Trigonal Sn2GeSeTe2 from first principles

The starting structure is that of Sn2GeTe3 (P-3m1), with 1/3 of the Te replaced by Se in one ordered arrangement.

How was it computed?
We optimised the atoms and lattice with plane-wave PBE in VASP, keeping the symmetry. We then ran the hybrid PBE0 (PySCF) on the result. For comparison we relaxed it with the machine-learned potential PET-OMat-S.

Computing times, on virtual CPUs of a shared server
Method | k-points | One run
PBE (VASP) | 7×7×3 | not given
r2SCAN (VASP) | 7×7×3 | not given
PBE0 (PySCF) | 4×4×2 | 59 min on 1 CPU
PET-OMat-S | n/a | under 1 s on 1 CPU
One run is the wall time to compute the 6-atom cell from scratch, at fixed geometry with those k-points, plus any analysis of its bands, orbitals and charges, which differs between methods.

A machine-learned potential finds that this structure, once disturbed, distorts and gains at least 6 meV per atom. Spin-orbit coupling is left out of the properties listed below, though the crystal holds Te.

What does the calculation predict?
Property | Method and value
Band gap (eV) | PBE gives 0.03, PBE0 gives 0.89
Formation energy (eV/atom) | PBE gives −0.260, PET-OMat-S gives −0.268
Volume per atom (Å³) | PBE gives 29.22, PET-OMat-S gives 29.15
Bulk modulus (GPa) | PET-OMat-S gives 43
Shear modulus (GPa) | PET-OMat-S gives 24
Debye temperature from elasticity (K) | PET-OMat-S gives 211

The PBE gap is so narrow that the bands may be crossed or inverted.

What is known of its stability?
The polar vibrations of monochalcogenides of Ge, Sn or Pb are sensitive to the pseudopotential, the basis and, with a narrow gap or none, the k-mesh. Under one functional, two programs can differ on them by tens of cm⁻¹, and even on whether the cell is stable, so a difference between methods needn't come from the functional. At 0 K, local-orbital optB88-vdW in the program CP2K finds it unstable, with imaginary vibration at the zone centre (down to 67i cm⁻¹).

Where are the atoms?
data_Sn2GeSeTe2
_symmetry_space_group_name_H-M 'P-3m1'
_symmetry_Int_Tables_number 164
_cell_length_a 4.356
_cell_length_b 4.356
_cell_length_c 10.67
_cell_angle_alpha 90
_cell_angle_beta 90
_cell_angle_gamma 120
loop_
_atom_site_label
_atom_site_fract_x
_atom_site_fract_y
_atom_site_fract_z
Ge1 0 0 0.5
Se1 0 0 0
Sn1 0.6667 0.3333 0.1599
Te1 0.3333 0.6667 0.3422

Sn has 3 Se at 3.04 and 3 Te at 3.18 Å; Ge has 6 Te at 3.03 Å.